Relaxed structures: CdCO3

In CdCO3, every Cd atom was replaced by Mg or Zn. Each began in the structure of CdCO3, and the atoms and the lattice relaxed within its symmetry.

ZnCO3 (R-3c), held on the lattice of CdCO3, relaxed in PBEsol (VASP):
{"group": "R-3c", "cell": {"a": 4.96, "c": 16.178}, "sites": [["C", "6a", 0, 0, 0.25], ["O", "18e", 0, 0.264, 0.25], ["Zn", "6b", 0, 0, 0]]}

ZnCO3 (R-3c), held on the lattice of CdCO3, relaxed in PBE (GPAW):
{"group": "R-3c", "cell": {"a": 4.995, "c": 16.615}, "sites": [["C", "6a", 0, 0, 0.25], ["O", "18e", 0, 0.2623, 0.25], ["Zn", "6b", 0, 0, 0]]}

ZnCO3 (R-3c), held on the lattice of CdCO3, relaxed in r2SCAN (VASP):
{"group": "R-3c", "cell": {"a": 4.963, "c": 16.285}, "sites": [["C", "6a", 0, 0, 0.25], ["O", "18e", 0, 0.2633, 0.25], ["Zn", "6b", 0, 0, 0]]}
